Relaxed structures: Ba2AlSnP

In Ba2AlSnP, every Sn atom was replaced by Si or Ge. Each began in the structure of Ba2AlSnP, and the atoms and the lattice relaxed within its symmetry.

Ba2AlSnP (P21/m), relaxed in SG4 (VASP):
{"group": "P2_1/m", "cell": {"a": 7.858, "b": 4.592, "c": 9.639, "beta": 106.32}, "sites": [["Al", "2e", 0.4656, 0.25, 0.2701], ["Ba", "2e", 0.1827, 0.75, 0.3977], ["Ba", "2e", 0.2363, 0.75, 0.965], ["P", "2e", 0.1653, 0.25, 0.171], ["Sn", "2e", 0.343, 0.25, 0.6939]]}

Ba2AlSnP (P21/m), relaxed in LDA (SIESTA):
{"group": "P2_1/m", "cell": {"a": 7.757, "b": 4.55, "c": 9.66, "beta": 106.85}, "sites": [["Al", "2e", 0.4732, 0.25, 0.2696], ["Ba", "2e", 0.1802, 0.75, 0.3962], ["Ba", "2e", 0.2372, 0.75, 0.965], ["P", "2e", 0.1681, 0.25, 0.17], ["Sn", "2e", 0.3331, 0.25, 0.6941]]}

Ba2AlSiP (P21/m), relaxed in PBEsol (VASP):
{"group": "P2_1/m", "cell": {"a": 7.941, "b": 4.332, "c": 9.456, "beta": 105.8}, "sites": [["Al", "2e", 0.4676, 0.25, 0.2608], ["Ba", "2e", 0.1995, 0.75, 0.4161], ["Ba", "2e", 0.2286, 0.75, 0.9506], ["P", "2e", 0.1688, 0.25, 0.1754], ["Si", "2e", 0.3652, 0.25, 0.703]]}

Ba2AlSiP (P21/m), relaxed in LDA (SIESTA):
{"group": "P2_1/m", "cell": {"a": 7.684, "b": 4.309, "c": 9.521, "beta": 106.77}, "sites": [["Al", "2e", 0.4793, 0.25, 0.2708], ["Ba", "2e", 0.1816, 0.75, 0.4071], ["Ba", "2e", 0.2372, 0.75, 0.9559], ["P", "2e", 0.1707, 0.25, 0.1721], ["Si", "2e", 0.3466, 0.25, 0.6952]]}

Ba2AlGeP (P21/m), relaxed in r2SCAN (VASP):
{"group": "P2_1/m", "cell": {"a": 7.926, "b": 4.383, "c": 9.925, "beta": 107.35}, "sites": [["Al", "2e", 0.4823, 0.25, 0.2602], ["Ba", "2e", 0.1944, 0.75, 0.4069], ["Ba", "2e", 0.2275, 0.75, 0.9561], ["Ge", "2e", 0.3435, 0.25, 0.7013], ["P", "2e", 0.1806, 0.25, 0.1762]]}

Ba2AlGeP (P21/m), relaxed in PBEsol (VASP):
{"group": "P2_1/m", "cell": {"a": 7.871, "b": 4.36, "c": 9.574, "beta": 106.42}, "sites": [["Al", "2e", 0.4735, 0.25, 0.2636], ["Ba", "2e", 0.1937, 0.75, 0.4105], ["Ba", "2e", 0.2306, 0.75, 0.9542], ["Ge", "2e", 0.3516, 0.25, 0.6994], ["P", "2e", 0.1713, 0.25, 0.1744]]}

Ba2AlGeP (P21/m), relaxed in SG4 (VASP):
{"group": "P2_1/m", "cell": {"a": 7.953, "b": 4.365, "c": 9.373, "beta": 105.44}, "sites": [["Al", "2e", 0.4624, 0.25, 0.2622], ["Ba", "2e", 0.1997, 0.75, 0.4167], ["Ba", "2e", 0.2304, 0.75, 0.9517], ["Ge", "2e", 0.3665, 0.25, 0.7017], ["P", "2e", 0.1654, 0.25, 0.1754]]}

Ba2AlGeP (P21/m), relaxed in LDA (SIESTA):
{"group": "P2_1/m", "cell": {"a": 7.692, "b": 4.335, "c": 9.546, "beta": 106.84}, "sites": [["Al", "2e", 0.4796, 0.25, 0.2704], ["Ba", "2e", 0.182, 0.75, 0.406], ["Ba", "2e", 0.2366, 0.75, 0.9565], ["Ge", "2e", 0.3412, 0.25, 0.6948], ["P", "2e", 0.1714, 0.25, 0.1721]]}

Ba2AlGeP (P21/m), held on the lattice of Ba2AlSnP, relaxed in r2SCAN (VASP):
{"group": "P2_1/m", "cell": {"a": 7.974, "b": 4.612, "c": 10.098, "beta": 107.62}, "sites": [["Al", "2e", 0.484, 0.25, 0.2584], ["Ba", "2e", 0.2005, 0.75, 0.4017], ["Ba", "2e", 0.2279, 0.75, 0.9623], ["Ge", "2e", 0.3438, 0.25, 0.7008], ["P", "2e", 0.1821, 0.25, 0.1758]]}

Ba2AlGeP (P21/m), held on the lattice of Ba2AlSnP, relaxed in PBEsol (VASP):
{"group": "P2_1/m", "cell": {"a": 7.867, "b": 4.583, "c": 9.765, "beta": 106.83}, "sites": [["Al", "2e", 0.4784, 0.25, 0.2624], ["Ba", "2e", 0.1985, 0.75, 0.4041], ["Ba", "2e", 0.2311, 0.75, 0.9612], ["Ge", "2e", 0.3483, 0.25, 0.6963], ["P", "2e", 0.1739, 0.25, 0.1738]]}

Ba2AlGeP (P21/m), held on the lattice of Ba2AlSnP, relaxed in LDA (SIESTA):
{"group": "P2_1/m", "cell": {"a": 7.758, "b": 4.55, "c": 9.658, "beta": 106.84}, "sites": [["Al", "2e", 0.4816, 0.25, 0.267], ["Ba", "2e", 0.19, 0.75, 0.4028], ["Ba", "2e", 0.2343, 0.75, 0.961], ["Ge", "2e", 0.3425, 0.25, 0.6939], ["P", "2e", 0.1738, 0.25, 0.1724]]}
